K4AgAuBiSb (Cm)

This crystal was derived from K4AgAuSb2 (C2/m; itself made from K2AuSb by substitution) by replacing 50% of the Sb by As in an ordered pattern, then replacing As by Bi.

How was it computed?
VASP relaxed the cell in PBEsol, with PBE PAW potentials (K_sv, Ag, Sb, Au, Bi_d), a 450 eV cutoff, Gaussian smearing of 0.02 eV. That geometry also served for the hybrid HSE06@PBE (GPAW) and LAK (VASP). A copy was also relaxed with the machine-learned potential SevenNet-0.

Computing times, on virtual CPUs of a shared server
Method | k-points | One run
PBEsol (VASP) | 4×4×4 | not given
LAK (VASP) | 4×4×4 | not given
HSE06@PBE (GPAW) | 2×2×2 | 2 min on 2 CPUs
SevenNet-0 | n/a | under 1 s on 1 CPU
One run is the wall time to compute the 8-atom cell from scratch, at fixed geometry with those k-points, plus any analysis of its bands, orbitals and charges, which differs between methods.

Spin-orbit coupling is left out of the properties listed below, though the crystal holds Bi.

What does the calculation predict?
Property | Method and value
Band gap (eV) | PBEsol gives 1.01, HSE06@PBE gives 1.54, LAK gives 1.39
Formation energy (eV/atom) | PBEsol gives −0.388, SevenNet-0 gives −0.445
Volume per atom (Å³) | PBEsol gives 33.61, SevenNet-0 gives 35.51
Bulk modulus (GPa) | SevenNet-0 gives 14
Harmonic-mean electron mass (m_e) | PBEsol gives 0.339
Harmonic-mean hole mass (m_e) | PBEsol gives 1.20

In PBEsol the gap is indirect; the valence edge is mainly Bi p and Sb p; the conduction edge is mainly Au p and Ag p.

What is known of its stability?
At 0 K, SevenNet-0 finds no imaginary vibration in a supercell of 64 atoms.

Where are the atoms?
The crystal is monoclinic (Cm). Its primitive cell in fractional coordinates:
a, b, c = 6.636, 6.636, 6.317 Å; α, β, γ = 90.34°, 90.34°, 104.85°
K 0.1691 0.5174 0.754
K 0.4913 0.8328 0.2459
K 0.5174 0.1691 0.754
K 0.8328 0.4913 0.2459
Ag 0.9956 0.9956 0.5029
Bi 0.2711 0.2711 0.2513
Sb 0.7281 0.7281 0.7487
Au 0.9945 0.9945 0.9972